Relaxed structures: AuCu

In AuCu, every Cu atom was replaced by Mg, Ni or Zn. Each began in the structure of AuCu, and the atoms and the lattice relaxed within its symmetry.

AuCu (Pm-3m), relaxed in LDA (GPAW):
{"group": "Pm-3m", "cell": {"a": 3.033}, "sites": [["Au", "1b", 0.5, 0.5, 0.5], ["Cu", "1a", 0, 0, 0]]}

AuCu (Pm-3m), relaxed in r2SCAN+rVV10 (our DFT code):
{"group": "Pm-3m", "cell": {"a": 3.056}, "sites": [["Au", "1b", 0.5, 0.5, 0.5], ["Cu", "1a", 0, 0, 0]]}

AuMg (Pm-3m), relaxed in OFR2 (VASP):
{"group": "Pm-3m", "cell": {"a": 3.247}, "sites": [["Au", "1b", 0.5, 0.5, 0.5], ["Mg", "1a", 0, 0, 0]]}

AuMg (Pm-3m), relaxed in HSE06 (our DFT code):
{"group": "Pm-3m", "cell": {"a": 3.283}, "sites": [["Au", "1b", 0.5, 0.5, 0.5], ["Mg", "1a", 0, 0, 0]]}

AuNi (Pm-3m), relaxed in OFR2 (VASP):
{"group": "Pm-3m", "cell": {"a": 3.013}, "sites": [["Au", "1b", 0.5, 0.5, 0.5], ["Ni", "1a", 0, 0, 0]]}

AuNi (Pm-3m), relaxed in r2SCAN+rVV10 (our DFT code):
{"group": "Pm-3m", "cell": {"a": 3.015}, "sites": [["Au", "1b", 0.5, 0.5, 0.5], ["Ni", "1a", 0, 0, 0]]}

AuNi (Pm-3m), relaxed in HSE06 (our DFT code):
{"group": "Pm-3m", "cell": {"a": 3.032}, "sites": [["Au", "1b", 0.5, 0.5, 0.5], ["Ni", "1a", 0, 0, 0]]}

AuZn (Pm-3m), relaxed in OFR2 (VASP):
{"group": "Pm-3m", "cell": {"a": 3.133}, "sites": [["Au", "1b", 0.5, 0.5, 0.5], ["Zn", "1a", 0, 0, 0]]}

AuZn (Pm-3m), relaxed in r2SCAN+rVV10 (our DFT code):
{"group": "Pm-3m", "cell": {"a": 3.132}, "sites": [["Au", "1b", 0.5, 0.5, 0.5], ["Zn", "1a", 0, 0, 0]]}

AuZn (Pm-3m), relaxed in HSE06 (our DFT code):
{"group": "Pm-3m", "cell": {"a": 3.166}, "sites": [["Au", "1b", 0.5, 0.5, 0.5], ["Zn", "1a", 0, 0, 0]]}

AuZn (Pm-3m), held on the lattice of AuCu, relaxed in r2SCAN (our DFT code):
{"group": "Pm-3m", "cell": {"a": 3.072}, "sites": [["Au", "1b", 0.5, 0.5, 0.5], ["Zn", "1a", 0, 0, 0]]}

AuZn (Pm-3m), held on the lattice of AuCu, relaxed in PBEsol (VASP):
{"group": "Pm-3m", "cell": {"a": 3.05}, "sites": [["Au", "1b", 0.5, 0.5, 0.5], ["Zn", "1a", 0, 0, 0]]}

AuZn (Pm-3m), held on the lattice of AuCu, relaxed in OFR2 (VASP):
{"group": "Pm-3m", "cell": {"a": 3.055}, "sites": [["Au", "1b", 0.5, 0.5, 0.5], ["Zn", "1a", 0, 0, 0]]}

AuZn (Pm-3m), held on the lattice of AuCu, relaxed in r2SCAN+rVV10 (our DFT code):
{"group": "Pm-3m", "cell": {"a": 3.056}, "sites": [["Au", "1b", 0.5, 0.5, 0.5], ["Zn", "1a", 0, 0, 0]]}

AuZn (Pm-3m), held on the lattice of AuCu, relaxed in HSE06 (our DFT code):
{"group": "Pm-3m", "cell": {"a": 3.093}, "sites": [["Au", "1b", 0.5, 0.5, 0.5], ["Zn", "1a", 0, 0, 0]]}
